Relaxed structures: ScN

Films of ScN with (110) faces were cut to different thicknesses. Each has the bulk's composition, and bare surfaces. The in-plane lattice was held at the bulk's, and all atoms relaxed.

The (110) surface of ScN (Fm-3m), 12.8 Å film, relaxed in PBE (VASP):
16
Lattice="4.5181 0 0 0 3.1948 0 0 0 24.1816" pbc="T T F"
N 0 1.597 6.609
Sc 2.259 1.597 6.626
Sc 0 0 7.999
N 2.259 0 7.997
Sc 2.259 1.597 9.745
N 0 1.597 9.751
N 2.259 0 11.243
Sc 0 0 11.253
N 0 1.597 12.939
Sc 2.259 1.597 12.929
Sc 0 0 14.437
N 2.259 0 14.431
N 0 1.597 16.185
Sc 2.259 1.597 16.183
Sc 0 0 17.556
N 2.259 0 17.573

The (110) surface of ScN (Fm-3m), 16.0 Å film, relaxed in PBE (VASP):
20
Lattice="4.5181 0 0 0 3.1948 0 0 0 27.3764" pbc="T T F"
N 0 1.597 6.607
Sc 2.259 1.597 6.624
Sc 0 0 8.001
N 2.259 0 7.999
N 0 1.597 9.744
Sc 2.259 1.597 9.74
Sc 0 0 11.261
N 2.259 0 11.251
N 0 1.597 12.922
Sc 2.259 1.597 12.913
Sc 0 0 14.463
N 2.259 0 14.455
N 0 1.597 16.125
Sc 2.259 1.597 16.116
Sc 0 0 17.636
N 2.259 0 17.632
N 0 1.597 19.377
Sc 2.259 1.597 19.376
Sc 0 0 20.752
N 2.259 0 20.77
